Relaxed structures: Y3CBi

Films of Y3CBi with (100) faces were cut to different thicknesses. Each has the bulk's composition, and bare surfaces. Indices refer to the conventional cell of the ordered crystal (P4/mbm). On the cubic axes of the simpler crystal in which Y and Bi aren't told apart, (100) is of the type {110}. The in-plane lattice was held at the bulk's, and all atoms relaxed.

Y3CBi (P4/mbm), relaxed in PBEsol (GPAW):
{"group": "P4/mbm", "cell": {"a": 6.857, "c": 4.867}, "sites": [["Bi", "2d", 0, 0.5, 0], ["C", "2b", 0, 0, 0.5], ["Y", "2a", 0, 0, 0], ["Y", "4h", 0.2302, 0.7302, 0.5]]}

The (100) surface of Y3CBi (P4/mbm), 3.4 Å film, relaxed in r2SCAN (VASP):
5
Lattice="6.9363 0 0 0 4.935 0 0 0 16.1553" pbc="T T F"
Y 5.351 2.467 6.863
Bi 0 0 8.078
Y 3.468 0 8.078
C 3.468 2.467 8.078
Y 1.585 2.467 9.292

The (100) surface of Y3CBi (P4/mbm), 3.4 Å film, relaxed in PBEsol (GPAW):
5
Lattice="6.8567 0 0 0 4.8668 0 0 0 16.1553" pbc="T T F"
Y 5.306 2.433 6.871
Bi 0 0 8.078
Y 3.428 0 8.078
C 3.428 2.433 8.078
Y 1.55 2.433 9.284

The (100) surface of Y3CBi (P4/mbm), 6.9 Å film, relaxed in r2SCAN (VASP):
10
Lattice="6.9363 0 0 0 4.935 0 0 0 19.5882" pbc="T T F"
Y 5.354 2.467 6.648
Y 3.378 0 7.916
C 3.668 2.467 8.117
Bi 6.857 0 8.208
Y 1.552 2.467 9.516
Y 5.02 2.467 10.072
Bi 3.389 0 11.38
C 0.2 2.467 11.471
Y 6.846 0 11.672
Y 1.886 2.467 12.94

The (100) surface of Y3CBi (P4/mbm), 6.9 Å film, relaxed in PBEsol (GPAW):
10
Lattice="6.8567 0 0 0 4.8668 0 0 0 19.5882" pbc="T T F"
Y 5.329 2.433 6.697
Y 3.333 0 7.946
C 3.63 2.433 8.115
Bi 6.747 0 8.247
Y 1.531 2.433 9.522
Y 4.959 2.433 10.066
Bi 3.319 0 11.341
C 0.202 2.433 11.473
Y 6.761 0 11.642
Y 1.9 2.433 12.891

The (100) surface of Y3CBi (P4/mbm), 10.3 Å film, relaxed in r2SCAN (VASP):
15
Lattice="6.9363 0 0 0 4.935 0 0 0 23.021" pbc="T T F"
Y 5.134 2.467 6.61
Y 3.199 0 7.945
Bi 6.69 0 8.106
C 3.486 2.467 8.133
Y 1.382 2.467 9.459
Y 4.944 2.467 10.007
Y 0 0 11.511
Bi 3.468 0 11.511
C 0 2.467 11.511
Y 1.993 2.467 13.014
Y 5.554 2.467 13.562
Bi 0.246 0 14.915
C 3.45 2.467 14.888
Y 3.737 0 15.076
Y 1.802 2.467 16.411

The (100) surface of Y3CBi (P4/mbm), 10.3 Å film, relaxed in PBEsol (GPAW):
15
Lattice="6.8567 0 0 0 4.8668 0 0 0 23.021" pbc="T T F"
Y 5.127 2.433 6.668
Y 3.192 0 8.016
C 3.475 2.433 8.147
Bi 6.628 0 8.153
Y 1.4 2.433 9.507
Y 4.908 2.433 10.021
Y 0 0 11.511
Bi 3.428 0 11.511
C 0 2.433 11.511
Y 1.949 2.433 13
Y 5.457 2.433 13.514
Bi 0.229 0 14.868
C 3.382 2.433 14.874
Y 3.664 0 15.005
Y 1.73 2.433 16.353
